Relaxed structures: CdCoOS

The outermost plane of Cd on both faces of a (100) film of CdCoOS was replaced by Ca, Zn or Pb. The film has 24 atoms in its cell. They relaxed, at the in-plane lattice that an earlier step gave it.

A (100) film of CdCoOS, about 11 Å thick (on the ordered crystal's own axes), spin-polarized, relaxed in PBEsol:
24
Lattice="3.7277 0 0 0 8.3802 0 0 0 22.3204" pbc="T T F"
O 1.864 8.271 6.39
Co 0 0.152 6.542
S 0 2.545 6.486
Cd 0 5.161 6.491
Cd 1.864 2.775 8.203
Co 1.864 7.924 8.24
S 1.864 5.609 8.32
O 0 8.249 8.482
O 1.864 8.366 10.114
S 0 2.701 10.243
Cd 0 5.421 10.215
Co 0 0.369 10.324
Co 1.864 8.011 11.996
Cd 1.864 2.959 12.106
S 1.864 5.679 12.077
O 0 0.014 12.206
O 1.864 0.131 13.838
S 0 2.771 14.001
Co 0 0.456 14.08
Cd 0 5.606 14.118
Cd 1.864 3.219 15.83
S 1.864 5.835 15.835
Co 1.864 8.228 15.778
O 0 0.109 15.93

A (100) film of CdCoOS, about 11 Å thick (on the ordered crystal's own axes), with Ca for the outermost Cd, spin-polarized, relaxed in PBEsol:
24
Lattice="3.7277 0 0 0 8.3802 0 0 0 22.5359" pbc="T T F"
S 0 3.043 6.205
O 1.864 8.019 6.495
Ca 0 6.519 6.803
Co 0 1.043 6.886
Cd 1.864 2.948 8.08
Co 1.864 0.03 8.308
O 0 8.159 8.297
S 1.864 5.484 8.602
O 1.864 0.271 10.135
S 0 2.812 10.214
Cd 0 5.505 10.419
Co 0 0.639 10.721
Co 1.864 7.741 11.815
Cd 1.864 2.875 12.117
S 1.864 5.568 12.322
O 0 8.11 12.401
S 0 2.896 13.933
O 1.864 0.221 14.239
Co 0 8.35 14.228
Cd 0 5.433 14.456
Co 1.864 7.337 15.65
Ca 1.864 1.862 15.733
O 0 0.361 16.041
S 1.864 5.337 16.331

A (100) film of CdCoOS, about 11 Å thick (on the ordered crystal's own axes), with Zn for the outermost Cd, spin-polarized, relaxed in PBEsol:
24
Lattice="3.7277 0 0 0 8.3802 0 0 0 22.5359" pbc="T T F"
S 0 3.017 6.305
O 1.864 0.319 6.493
Co 0 0.844 6.779
Zn 0 4.887 7.526
Cd 1.864 2.613 8.212
Co 1.864 8.224 8.24
S 1.864 5.869 8.33
O 0 8.285 8.558
S 0 3.038 10.082
O 1.864 8.31 10.224
Co 0 8.278 10.426
Cd 0 5.613 10.57
Cd 1.864 2.767 11.966
Co 1.864 0.103 12.11
O 0 0.07 12.312
S 1.864 5.342 12.454
O 1.864 0.095 13.978
S 0 2.511 14.206
Co 0 0.157 14.296
Cd 0 5.767 14.324
Zn 1.864 3.493 15.01
Co 1.864 7.536 15.757
O 0 8.061 16.043
S 1.864 5.363 16.231

A (100) film of CdCoOS, about 11 Å thick (on the ordered crystal's own axes), with Pb for the outermost Cd, spin-polarized, relaxed in PBEsol:
24
Lattice="3.7277 0 0 0 8.3802 0 0 0 22.5359" pbc="T T F"
S 0 3.092 6.289
O 1.864 0.218 6.514
Pb 0 5.848 6.645
Co 0 0.922 6.753
Cd 1.864 2.862 8.136
Co 1.864 0.094 8.315
O 0 8.365 8.539
S 1.864 5.527 8.59
O 1.864 0.1 10.207
S 0 2.718 10.243
Co 0 0.344 10.452
Cd 0 5.464 10.511
Cd 1.864 2.917 12.025
Co 1.864 8.037 12.084
S 1.864 5.663 12.293
O 0 8.281 12.329
S 0 2.854 13.946
O 1.864 0.016 13.997
Co 0 8.286 14.221
Cd 0 5.518 14.4
Co 1.864 7.458 15.783
Pb 1.864 2.532 15.891
O 0 8.162 16.022
S 1.864 5.288 16.247
